Relaxed structures: HfTiNbPd

In HfTiNbPd, a fraction x of the Hf atoms was replaced by Zr. Every composition used one cell of 12 atoms with 3 of these sites, and the atoms and the lattice relaxed.

HfTiNbPd (Cmm2), relaxed in r2SCAN (our DFT code):
{"group": "Cmm2", "cell": {"a": 4.621, "b": 4.623, "c": 6.61}, "sites": [["Hf", "2a", 0, 0, 0.9981], ["Nb", "2b", 0, 0.5, 0.2664], ["Pd", "2b", 0, 0.5, 0.7456], ["Ti", "2a", 0, 0, 0.5027]]}

HfTiNbPd (Cmm2), relaxed in PBEsol (our DFT code):
{"group": "Cmm2", "cell": {"a": 4.595, "b": 4.596, "c": 6.509}, "sites": [["Hf", "2a", 0, 0, 0.9989], ["Nb", "2b", 0, 0.5, 0.2669], ["Pd", "2b", 0, 0.5, 0.7454], ["Ti", "2a", 0, 0, 0.5015]]}

HfTiNbPd (Cmm2), relaxed in optPBE-vdW (VASP):
{"group": "Cmm2", "cell": {"a": 4.657, "b": 4.658, "c": 6.608}, "sites": [["Hf", "2a", 0, 0, 0.0002], ["Nb", "2b", 0, 0.5, 0.7332], ["Pd", "2b", 0, 0.5, 0.2539], ["Ti", "2a", 0, 0, 0.5]]}

HfTiNbPd (Cmm2), relaxed in r2SCAN+rVV10 (our DFT code):
{"group": "Cmm2", "cell": {"a": 4.606, "b": 4.607, "c": 6.585}, "sites": [["Hf", "2a", 0, 0, 0.9978], ["Nb", "2b", 0, 0.5, 0.2663], ["Pd", "2b", 0, 0.5, 0.7455], ["Ti", "2a", 0, 0, 0.5031]]}

HfTiNbPd (Cmm2), relaxed in HSE06 (our DFT code):
{"group": "Cmm2", "cell": {"a": 4.612, "b": 4.612, "c": 6.651}, "sites": [["Hf", "2a", 0, 0, 0.9991], ["Nb", "2b", 0, 0.5, 0.2671], ["Pd", "2b", 0, 0.5, 0.7448], ["Ti", "2a", 0, 0, 0.5017]]}

Hf2ZrTi3Nb3Pd3 (Cmm2), relaxed in PBEsol (our DFT code):
{"group": "Cmm2", "cell": {"a": 4.6, "b": 13.798, "c": 6.517}, "sites": [["Hf", "4e", 0, 0.3328, 0.9987], ["Nb", "2b", 0, 0.5, 0.2677], ["Nb", "4e", 0, 0.167, 0.2674], ["Pd", "2b", 0, 0.5, 0.744], ["Pd", "4e", 0, 0.1676, 0.7445], ["Ti", "2a", 0, 0, 0.5021], ["Ti", "4e", 0, 0.3333, 0.5013], ["Zr", "2a", 0, 0, 0.0007]]}

Hf2ZrTi3Nb3Pd3 (Cmm2), relaxed in optPBE-vdW (VASP):
{"group": "Cmm2", "cell": {"a": 4.663, "b": 13.988, "c": 6.619}, "sites": [["Hf", "4e", 0, 0.3329, 0.9997], ["Nb", "2b", 0, 0.5, 0.2677], ["Nb", "4e", 0, 0.1671, 0.2673], ["Pd", "2b", 0, 0.5, 0.7443], ["Pd", "4e", 0, 0.168, 0.7451], ["Ti", "2a", 0, 0, 0.5007], ["Ti", "4e", 0, 0.3334, 0.4998], ["Zr", "2a", 0, 0, 0.0014]]}

Hf2ZrTi3Nb3Pd3 (Cmm2), relaxed in r2SCAN+rVV10 (our DFT code):
{"group": "Cmm2", "cell": {"a": 4.614, "b": 13.84, "c": 6.592}, "sites": [["Hf", "4e", 0, 0.3327, 0.9979], ["Nb", "2b", 0, 0.5, 0.2672], ["Nb", "4e", 0, 0.1671, 0.2671], ["Pd", "2b", 0, 0.5, 0.7439], ["Pd", "4e", 0, 0.168, 0.7445], ["Ti", "2a", 0, 0, 0.5034], ["Ti", "4e", 0, 0.3335, 0.5028], ["Zr", "2a", 0, 0, 0.9991]]}

Hf2ZrTi3Nb3Pd3 (Cmm2), relaxed in HSE06 (our DFT code):
{"group": "Cmm2", "cell": {"a": 4.615, "b": 13.845, "c": 6.661}, "sites": [["Hf", "4e", 0, 0.3328, 0.9991], ["Nb", "2b", 0, 0.5, 0.2676], ["Nb", "4e", 0, 0.1669, 0.2676], ["Pd", "2b", 0, 0.5, 0.7436], ["Pd", "4e", 0, 0.1677, 0.7441], ["Ti", "2a", 0, 0, 0.5017], ["Ti", "4e", 0, 0.3334, 0.5017], ["Zr", "2a", 0, 0, 0]]}

HfZr2Ti3Nb3Pd3 (Cmm2), relaxed in PBEsol (our DFT code):
{"group": "Cmm2", "cell": {"a": 4.604, "b": 13.811, "c": 6.526}, "sites": [["Hf", "2a", 0, 0, 0.9983], ["Nb", "2b", 0, 0.5, 0.2677], ["Nb", "4e", 0, 0.1663, 0.2682], ["Pd", "2b", 0, 0.5, 0.7435], ["Pd", "4e", 0, 0.1657, 0.7431], ["Ti", "2a", 0, 0, 0.501], ["Ti", "4e", 0, 0.3334, 0.5019], ["Zr", "4e", 0, 0.3338, 0.0005]]}

HfZr2Ti3Nb3Pd3 (Cmm2), relaxed in optPBE-vdW (VASP):
{"group": "Cmm2", "cell": {"a": 4.667, "b": 14.004, "c": 6.631}, "sites": [["Hf", "2a", 0, 0, 0.9996], ["Nb", "2b", 0, 0.5, 0.2678], ["Nb", "4e", 0, 0.1662, 0.2684], ["Pd", "2b", 0, 0.5, 0.744], ["Pd", "4e", 0, 0.1653, 0.7432], ["Ti", "2a", 0, 0, 0.4996], ["Ti", "4e", 0, 0.3334, 0.5005], ["Zr", "4e", 0, 0.3337, 0.0015]]}

HfZr2Ti3Nb3Pd3 (Cmm2), relaxed in r2SCAN+rVV10 (our DFT code):
{"group": "Cmm2", "cell": {"a": 4.62, "b": 13.86, "c": 6.602}, "sites": [["Hf", "2b", 0, 0.5, 0.0022], ["Nb", "2a", 0, 0, 0.7324], ["Nb", "4e", 0, 0.3339, 0.7319], ["Pd", "2a", 0, 0, 0.2565], ["Pd", "4e", 0, 0.3347, 0.2572], ["Ti", "2b", 0, 0.5, 0.4975], ["Ti", "4e", 0, 0.1667, 0.4969], ["Zr", "4e", 0, 0.1662, 0.0006]]}

HfZr2Ti3Nb3Pd3 (Cmm2), relaxed in HSE06 (our DFT code):
{"group": "Cmm2", "cell": {"a": 4.619, "b": 13.852, "c": 6.669}, "sites": [["Hf", "2a", 0, 0, 0.9991], ["Nb", "2b", 0, 0.5, 0.2681], ["Nb", "4e", 0, 0.1665, 0.2682], ["Pd", "2b", 0, 0.5, 0.7435], ["Pd", "4e", 0, 0.1656, 0.7429], ["Ti", "2a", 0, 0, 0.5015], ["Ti", "4e", 0, 0.3334, 0.5015], ["Zr", "4e", 0, 0.3338, 0.0003]]}

ZrTiNbPd (Cmm2), relaxed in r2SCAN (our DFT code):
{"group": "Cmm2", "cell": {"a": 4.641, "b": 4.642, "c": 6.639}, "sites": [["Nb", "2b", 0, 0.5, 0.2689], ["Pd", "2b", 0, 0.5, 0.7417], ["Ti", "2a", 0, 0, 0.5023], ["Zr", "2a", 0, 0, 0.9998]]}

ZrTiNbPd (started in Cmm2), relaxed in PBEsol (our DFT code):
{"group": "P4mm", "cell": {"a": 3.258, "c": 6.537}, "sites": [["Nb", "1b", 0.5, 0.5, 0.2687], ["Pd", "1b", 0.5, 0.5, 0.742], ["Ti", "1a", 0, 0, 0.5017], ["Zr", "1a", 0, 0, 0.0003]]}

ZrTiNbPd (started in Cmm2), relaxed in optPBE-vdW (VASP):
{"group": "P4mm", "cell": {"a": 3.304, "c": 6.646}, "sites": [["Nb", "1b", 0.5, 0.5, 0.731], ["Pd", "1b", 0.5, 0.5, 0.2581], ["Ti", "1a", 0, 0, 0.4997], ["Zr", "1a", 0, 0, 0.9986]]}

ZrTiNbPd (started in Cmm2), relaxed in r2SCAN+rVV10 (our DFT code):
{"group": "P4mm", "cell": {"a": 3.271, "c": 6.616}, "sites": [["Nb", "1b", 0.5, 0.5, 0.2688], ["Pd", "1b", 0.5, 0.5, 0.7416], ["Ti", "1a", 0, 0, 0.5028], ["Zr", "1a", 0, 0, 0.9995]]}

ZrTiNbPd (Cmm2), relaxed in HSE06 (our DFT code):
{"group": "Cmm2", "cell": {"a": 4.62, "b": 4.622, "c": 6.678}, "sites": [["Nb", "2b", 0, 0.5, 0.2688], ["Pd", "2b", 0, 0.5, 0.7421], ["Ti", "2a", 0, 0, 0.5012], ["Zr", "2a", 0, 0, 0.0006]]}
